Relaxed structures: WMo3S3Se5

In WMo3S3Se5, one S atom in 9 (site 3 of 3) was replaced by Cl or As. All runs used one cell of 36 atoms, in which the atoms and the lattice relaxed.

WMo3S3Se5 (P3m1), relaxed in r2SCAN+D3(BJ) (VASP):
{"group": "P3m1", "cell": {"a": 3.25, "c": 25.529}, "sites": [["Mo", "1a", 0, 0, 0.625], ["Mo", "1b", "1/3", "2/3", 0.3781], ["Mo", "1b", "1/3", "2/3", 0.8734], ["S", "1a", 0, 0, 0.8135], ["S", "1a", 0, 0, 0.9333], ["S", "1b", "1/3", "2/3", 0.5657], ["Se", "1a", 0, 0, 0.3124], ["Se", "1a", 0, 0, 0.4437], ["Se", "1b", "1/3", "2/3", 0.0553], ["Se", "1b", "1/3", "2/3", 0.1873], ["Se", "1b", "1/3", "2/3", 0.6911], ["W", "1a", 0, 0, 0.1213]]}

Cl substituting for S (site 3 of 3) in WMo3S3Se5 (P3m1), 1 in 9, relaxed in r2SCAN+D3(BJ) (VASP):
{"group": "P31m", "cell": {"a": 5.642, "c": 25.5}, "sites": [["Cl", "1a", 0, 0, 0.0641], ["Mo", "1a", 0, 0, 0.375], ["Mo", "2b", "1/3", "2/3", 0.3749], ["Mo", "3c", 0, 0.6526, 0.1274], ["Mo", "3c", 0, 0.6666, 0.6218], ["S", "1a", 0, 0, 0.1841], ["S", "2b", "1/3", "2/3", 0.0669], ["S", "2b", "1/3", "2/3", 0.1883], ["S", "3c", 0, 0.6665, 0.4343], ["Se", "1a", 0, 0, 0.5562], ["Se", "1a", 0, 0, 0.6874], ["Se", "2b", "1/3", "2/3", 0.5562], ["Se", "2b", "1/3", "2/3", 0.6874], ["Se", "3c", 0, 0.6665, 0.9446], ["Se", "3c", 0, 0.6666, 0.8128], ["Se", "3c", 0, 0.6669, 0.3089], ["W", "1a", 0, 0, 0.8787], ["W", "2b", "1/3", "2/3", 0.8787]]}

Cl substituting for S (site 3 of 3) in WMo3S3Se5 (P3m1), 1 in 9, relaxed in PBE+D3(BJ) (VASP):
{"group": "P31m", "cell": {"a": 5.599, "c": 24.978}, "sites": [["Cl", "1a", 0, 0, 0.0621], ["Mo", "1a", 0, 0, 0.3752], ["Mo", "2b", "1/3", "2/3", 0.3751], ["Mo", "3c", 0, 0.6584, 0.1276], ["Mo", "3c", 0, 0.6666, 0.6219], ["S", "1a", 0, 0, 0.1872], ["S", "2b", "1/3", "2/3", 0.0654], ["S", "2b", "1/3", "2/3", 0.1898], ["S", "3c", 0, 0.6665, 0.4361], ["Se", "1a", 0, 0, 0.5541], ["Se", "1a", 0, 0, 0.6896], ["Se", "2b", "1/3", "2/3", 0.5541], ["Se", "2b", "1/3", "2/3", 0.6896], ["Se", "3c", 0, 0.6661, 0.9468], ["Se", "3c", 0, 0.6667, 0.8102], ["Se", "3c", 0, 0.667, 0.3068], ["W", "1a", 0, 0, 0.8786], ["W", "2b", "1/3", "2/3", 0.8785]]}

As substituting for S (site 3 of 3) in WMo3S3Se5 (P3m1), 1 in 9, relaxed in r2SCAN+D3(BJ) (VASP):
{"group": "P31m", "cell": {"a": 5.652, "c": 25.3}, "sites": [["As", "1a", 0, 0, 0.9388], ["Mo", "1a", 0, 0, 0.6253], ["Mo", "2b", "1/3", "2/3", 0.6253], ["Mo", "3c", 0, 0.3333, 0.3786], ["Mo", "3c", 0, 0.3373, 0.8733], ["S", "1a", 0, 0, 0.8147], ["S", "2b", "1/3", "2/3", 0.8128], ["S", "2b", "1/3", "2/3", 0.933], ["S", "3c", 0, 0.3334, 0.5658], ["Se", "1a", 0, 0, 0.3126], ["Se", "1a", 0, 0, 0.4446], ["Se", "2b", "1/3", "2/3", 0.3126], ["Se", "2b", "1/3", "2/3", 0.4446], ["Se", "3c", 0, 0.3326, 0.0535], ["Se", "3c", 0, 0.3332, 0.6919], ["Se", "3c", 0, 0.3335, 0.1862], ["W", "1a", 0, 0, 0.1198], ["W", "2b", "1/3", "2/3", 0.1197]]}

As substituting for S (site 3 of 3) in WMo3S3Se5 (P3m1), 1 in 9, relaxed in PBE+D3(BJ) (VASP):
{"group": "P31m", "cell": {"a": 5.613, "c": 24.752}, "sites": [["As", "1a", 0, 0, 0.0589], ["Mo", "1a", 0, 0, 0.3748], ["Mo", "2b", "1/3", "2/3", 0.3748], ["Mo", "3c", 0, 0.6621, 0.1268], ["Mo", "3c", 0, 0.6667, 0.6216], ["S", "1a", 0, 0, 0.187], ["S", "2b", "1/3", "2/3", 0.0653], ["S", "2b", "1/3", "2/3", 0.1892], ["S", "3c", 0, 0.6666, 0.436], ["Se", "1a", 0, 0, 0.5534], ["Se", "1a", 0, 0, 0.6898], ["Se", "2b", "1/3", "2/3", 0.5534], ["Se", "2b", "1/3", "2/3", 0.6898], ["Se", "3c", 0, 0.6664, 0.8113], ["Se", "3c", 0, 0.6669, 0.3059], ["Se", "3c", 0, 0.6679, 0.9487], ["W", "1a", 0, 0, 0.88], ["W", "2b", "1/3", "2/3", 0.8802]]}
